Relaxed structures: ZrIr3

In ZrIr3, every Zr atom was replaced by Sc, Fe, Hf or Ta. Each began in the structure of ZrIr3, and the atoms and the lattice relaxed within its symmetry.

ZrIr3 (Pm-3m), relaxed in revPBE (our DFT code):
{"group": "Pm-3m", "cell": {"a": 3.99}, "sites": [["Ir", "3c", 0, 0.5, 0.5], ["Zr", "1a", 0, 0, 0]]}

ZrIr3 (Pm-3m), relaxed in r2SCAN+SOC (our DFT code):
{"group": "Pm-3m", "cell": {"a": 3.955}, "sites": [["Ir", "3c", 0, 0.5, 0.5], ["Zr", "1a", 0, 0, 0]]}

ScIr3 (Pm-3m), relaxed in revPBE (our DFT code):
{"group": "Pm-3m", "cell": {"a": 3.958}, "sites": [["Ir", "3c", 0, 0.5, 0.5], ["Sc", "1a", 0, 0, 0]]}

FeIr3 (Pm-3m), spin-polarized, not the ground state, relaxed in revPBE (our DFT code):
{"group": "Pm-3m", "cell": {"a": 3.841}, "sites": [["Fe", "1a", 0, 0, 0], ["Ir", "3c", 0, 0.5, 0.5]]}

HfIr3 (Pm-3m), relaxed in revPBE (our DFT code):
{"group": "Pm-3m", "cell": {"a": 3.982}, "sites": [["Hf", "1a", 0, 0, 0], ["Ir", "3c", 0, 0.5, 0.5]]}

TaIr3 (Pm-3m), relaxed in revPBE (our DFT code):
{"group": "Pm-3m", "cell": {"a": 3.935}, "sites": [["Ir", "3c", 0, 0.5, 0.5], ["Ta", "1a", 0, 0, 0]]}

TaIr3 (Pm-3m), held on the lattice of ZrIr3, relaxed in PBE (VASP):
{"group": "Pm-3m", "cell": {"a": 3.977}, "sites": [["Ir", "3c", 0, 0.5, 0.5], ["Ta", "1a", 0, 0, 0]]}

TaIr3 (Pm-3m), held on the lattice of ZrIr3, relaxed in revPBE (our DFT code):
{"group": "Pm-3m", "cell": {"a": 3.99}, "sites": [["Ir", "3c", 0, 0.5, 0.5], ["Ta", "1a", 0, 0, 0]]}
